Computed properties of GaAlSe3 (Cm)

GaAlSe3 was built from GaAlO3 (Cm; itself made from Ga2O3 by substitution) by replacing O by Se.

How was it computed?
We optimised the atoms and lattice with plane-wave PBEsol in VASP, keeping the symmetry. We then ran the hybrid HSE06@PBE (GPAW) on the result. For comparison we relaxed it with the machine-learned potential MACE-MPA-0.

Computing times, on virtual CPUs of a shared server
Method | k-points | One run
PBEsol (VASP) | 7×7×4 | not given
HSE06@PBE (GPAW) | 4×4×2 | 5.1 min on 4 CPUs
MACE-MPA-0 | n/a | under 1 s on 1 CPU
One run is the wall time to compute the 10-atom cell from scratch, at fixed geometry with those k-points, plus any analysis of its bands, orbitals and charges, which differs between methods.

The HSE06@PBE k-mesh misses a band edge, which was reached by a step of 0.18 eV along the PBEsol bands.

Where are the atoms?
The crystal is monoclinic, Cm (No. 8), with a = 16.087 Å, b = 3.810 Å, c = 7.390 Å, β = 103.2°. Its sites are Se 2a (0.5014, 0, 0.199), 2a (0.4987, 0, 0.696), 2a (0.1716, 0, 0.569), 2a (0.8298, 0, 0.446), 2a (0.8141, 0, 0.909), 2a (0.1823, 0, 0.117); Al 2a (0.6621, 0, 0.330), 2a (0.9129, 0, 0.209); Ga 2a (0.3410, 0, 0.708), 2a (0.0862, 0, 0.816).

What is known of its stability?
At 0 K, MACE-MPA-0 finds no imaginary vibration in a supercell of 80 atoms.

What does the calculation predict?
Property | Method and value
Band gap (eV) | PBEsol gives 0.70, HSE06@PBE gives 1.36
Formation energy (eV/atom) | PBEsol gives −0.619, MACE-MPA-0 gives −0.627
Volume per atom (Å³) | PBEsol gives 22.05, MACE-MPA-0 gives 23.12
Bulk modulus (GPa) | MACE-MPA-0 gives 51
Harmonic-mean electron mass (m_e) | PBEsol gives 0.169

In PBEsol the gap is indirect; the valence edge is mainly Se p; the conduction edge is mainly Se p, Ga s and Se s.